Relaxed structures: Mg5Pd4In4

One point defect at a time was put into Mg5Pd4In4: Mg-on-In antisite; Pd-on-In antisite. The perfect cell has 26 atoms. Its lattice was held, and the atoms relaxed.

A neutral Mg-on-In antisite in Mg5Pd4In4 (P-1), 26-atom cell, relaxed in r2SCAN:
26
Lattice="0 0 -6.9111 -6.095 6.095 1.7278 6.095 6.095 -1.7278" pbc="T T T"
Pd 0.352 9.465 -6.963
In 1.446 4.849 -6.925
Mg 3.926 7.749 -6.917
Mg 1.649 2.18 -5.196
In -1.254 4.627 -5.166
Pd 3.358 5.741 -5.182
Pd -3.346 6.44 -5.173
In 1.261 7.573 -5.2
Mg -1.621 10.043 -5.174
Mg -3.954 4.433 -3.453
In -1.433 7.365 -3.462
Pd -0.346 2.71 -3.434
In 1.444 4.852 -3.441
Mg 3.885 7.777 -3.448
Pd 0.385 9.437 -3.404
Mg -0.001 12.182 -3.434
Mg 1.671 2.154 -1.714
In -1.238 4.676 -1.745
Pd 3.366 5.745 -1.729
Pd -3.369 6.46 -1.74
Mg 1.179 7.483 -1.713
Mg -1.662 10.022 -1.739
Mg 0.006 0.007 -0.017
Pd -0.37 2.735 -0.019
Mg -3.893 4.407 -0.003
In -1.44 7.357 0.003

A neutral Mg-on-In antisite in Mg5Pd4In4 (P-1), 26-atom cell, relaxed in PBEsol:
26
Lattice="0 0 -6.863 -6.0711 6.0711 1.7157 6.071 6.071 -1.7157" pbc="T T T"
In 1.43 4.83 -6.878
Mg 3.897 7.731 -6.866
Pd 0.356 9.423 -6.92
Mg 1.654 2.19 -5.158
Pd 3.339 5.714 -5.15
In 1.249 7.534 -5.162
In -1.247 4.62 -5.132
Pd -3.333 6.421 -5.133
Mg -1.624 9.983 -5.14
Pd -0.349 2.705 -3.412
Mg -3.923 4.402 -3.43
In 1.43 4.836 -3.416
In -1.417 7.332 -3.436
Mg 3.862 7.747 -3.427
Pd 0.383 9.401 -3.375
Mg -0.002 12.135 -3.414
Mg 1.673 2.161 -1.704
In -1.238 4.658 -1.731
Pd 3.35 5.72 -1.712
Pd -3.352 6.437 -1.732
Mg 1.187 7.451 -1.702
Mg -1.671 9.97 -1.725
Mg 0.006 0.006 -0.014
Pd -0.371 2.725 -0.017
Mg -3.865 4.391 -0.002
In -1.427 7.323 0.002

A neutral Pd-on-In antisite in Mg5Pd4In4 (P-1), 26-atom cell, relaxed in r2SCAN:
26
Lattice="0 0 -6.9111 -6.095 6.095 1.7278 6.095 6.095 -1.7278" pbc="T T T"
In 1.407 4.945 -6.961
Mg 3.953 7.652 -7.046
In 1.315 7.747 -5.461
Mg 1.6 2.21 -5.194
Pd 3.3 5.799 -5.194
Pd -3.196 6.499 -5.208
In -1.208 4.536 -5.092
Mg -1.591 9.922 -5.042
Mg -4.086 4.583 -3.518
In -1.251 7.264 -3.392
Pd 0.524 9.357 -3.368
Pd -0.371 2.591 -3.308
In 1.342 5.18 -3.329
Mg 3.568 7.735 -3.276
Mg -0.042 12.111 -3.346
Mg -1.804 9.919 -1.922
In -1.425 4.585 -1.813
Mg 1.816 2.317 -1.715
Pd 3.557 5.441 -1.713
Pd -3.421 6.497 -1.716
Pd 1.331 7.379 -1.41
Mg 0.078 0.14 -0.166
Pd 0.127 9.675 -0.151
Pd -0.378 2.794 -0.108
In -1.307 7.302 -0.137
Mg -3.84 4.292 0.108

A neutral Pd-on-In antisite in Mg5Pd4In4 (P-1), 26-atom cell, relaxed in PBEsol:
26
Lattice="0 0 -6.863 -6.0711 6.0711 1.7157 6.071 6.071 -1.7157" pbc="T T T"
Mg 3.903 7.664 -6.989
In 1.374 4.909 -6.932
In 1.282 7.69 -5.417
Mg 1.586 2.275 -5.158
Pd 3.278 5.754 -5.199
In -1.194 4.531 -5.063
Pd -3.156 6.515 -5.074
Mg -1.57 9.833 -5.017
Mg -4.052 4.512 -3.507
Pd -0.377 2.593 -3.275
In 1.356 5.127 -3.315
In -1.154 7.234 -3.326
Mg 3.526 7.698 -3.266
Pd 0.554 9.338 -3.308
Mg -0.044 12.068 -3.347
Mg -1.813 9.883 -1.904
In -1.431 4.573 -1.805
Pd -3.392 6.497 -1.791
Mg 1.808 2.269 -1.7
Pd 3.539 5.435 -1.668
Pd 1.273 7.308 -1.428
Pd 0.148 9.609 -0.193
Mg 0.078 0.129 -0.108
Pd -0.395 2.772 -0.128
In -1.329 7.257 -0.117
Mg -3.801 4.373 0.11
